Relaxed structures: TiCrIr6

In TiCrIr6, every Cr atom was replaced by V, Mn, Fe or W. Each began in the structure of TiCrIr6, and the atoms and the lattice relaxed within its symmetry.

TiCrIr6 (P-6m2), relaxed in PBEsol (our DFT code):
{"group": "P-6m2", "cell": {"a": 5.41, "c": 4.325}, "sites": [["Cr", "1d", "1/3", "2/3", 0.5], ["Ir", "3j", 0.0062, 0.5031, 0], ["Ir", "3k", 0.3372, 0.1686, 0.5], ["Ti", "1a", 0, 0, 0]]}

TiCrIr6 (P-6m2), relaxed in OFR2 (VASP):
{"group": "P-6m2", "cell": {"a": 5.421, "c": 4.333}, "sites": [["Cr", "1d", "1/3", "2/3", 0.5], ["Ir", "3j", 0.0067, 0.5033, 0], ["Ir", "3k", 0.3373, 0.1686, 0.5], ["Ti", "1a", 0, 0, 0]]}

TiCrIr6 (P-6m2), relaxed in HSE06 (our DFT code):
{"group": "P-6m2", "cell": {"a": 5.408, "c": 4.315}, "sites": [["Cr", "1d", "1/3", "2/3", 0.5], ["Ir", "3j", 0.0069, 0.5034, 0], ["Ir", "3k", 0.3383, 0.1692, 0.5], ["Ti", "1a", 0, 0, 0]]}

TiVIr6 (P-6m2), relaxed in PBEsol (our DFT code):
{"group": "P-6m2", "cell": {"a": 5.421, "c": 4.355}, "sites": [["Ir", "3j", 0.0019, 0.5009, 0], ["Ir", "3k", 0.3364, 0.1682, 0.5], ["Ti", "1a", 0, 0, 0], ["V", "1d", "1/3", "2/3", 0.5]]}

TiVIr6 (P-6m2), relaxed in OFR2 (VASP):
{"group": "P-6m2", "cell": {"a": 5.435, "c": 4.364}, "sites": [["Ir", "3j", 0.0021, 0.5011, 0], ["Ir", "3k", 0.3364, 0.1682, 0.5], ["Ti", "1a", 0, 0, 0], ["V", "1d", "1/3", "2/3", 0.5]]}

TiMnIr6 (P-6m2), spin-polarized, relaxed in PBEsol (our DFT code):
{"group": "P-6m2", "cell": {"a": 5.406, "c": 4.317}, "sites": [["Ir", "3j", 0.0082, 0.5041, 0], ["Ir", "3k", 0.3373, 0.1686, 0.5], ["Mn", "1d", "1/3", "2/3", 0.5], ["Ti", "1a", 0, 0, 0]]}

TiMnIr6 (P-6m2), spin-polarized, relaxed in OFR2 (VASP) (doubtful):
{"group": "P-6m2", "cell": {"a": 5.429, "c": 4.344}, "sites": [["Ir", "3j", 0.0061, 0.5031, 0], ["Ir", "3k", 0.3369, 0.1684, 0.5], ["Mn", "1d", "1/3", "2/3", 0.5], ["Ti", "1a", 0, 0, 0]]}

TiFeIr6 (P-6m2), spin-polarized, not the ground state, relaxed in PBEsol (our DFT code):
{"group": "P-6m2", "cell": {"a": 5.414, "c": 4.321}, "sites": [["Fe", "1d", "1/3", "2/3", 0.5], ["Ir", "3j", 0.0087, 0.5043, 0], ["Ir", "3k", 0.3373, 0.1687, 0.5], ["Ti", "1a", 0, 0, 0]]}

TiFeIr6 (P-6m2), spin-polarized, not the ground state, relaxed in OFR2 (VASP):
{"group": "P-6m2", "cell": {"a": 5.436, "c": 4.336}, "sites": [["Fe", "1d", "1/3", "2/3", 0.5], ["Ir", "3j", 0.0082, 0.5041, 0], ["Ir", "3k", 0.3376, 0.1688, 0.5], ["Ti", "1a", 0, 0, 0]]}

TiWIr6 (P-6m2), relaxed in PBEsol (our DFT code):
{"group": "P-6m2", "cell": {"a": 5.465, "c": 4.387}, "sites": [["Ir", "3j", 0.5006, 0.0012, 0], ["Ir", "3k", 0.3372, 0.1686, 0.5], ["Ti", "1a", 0, 0, 0], ["W", "1d", "1/3", "2/3", 0.5]]}

TiWIr6 (P-6m2), relaxed in OFR2 (VASP):
{"group": "P-6m2", "cell": {"a": 5.477, "c": 4.396}, "sites": [["Ir", "3j", 0.5005, 0.001, 0], ["Ir", "3k", 0.3372, 0.1686, 0.5], ["Ti", "1a", 0, 0, 0], ["W", "1d", "1/3", "2/3", 0.5]]}

TiWIr6 (P-6m2), relaxed in HSE06 (our DFT code):
{"group": "P-6m2", "cell": {"a": 5.464, "c": 4.381}, "sites": [["Ir", "3j", 0.5007, 0.0014, 0], ["Ir", "3k", 0.338, 0.169, 0.5], ["Ti", "1a", 0, 0, 0], ["W", "1d", "1/3", "2/3", 0.5]]}
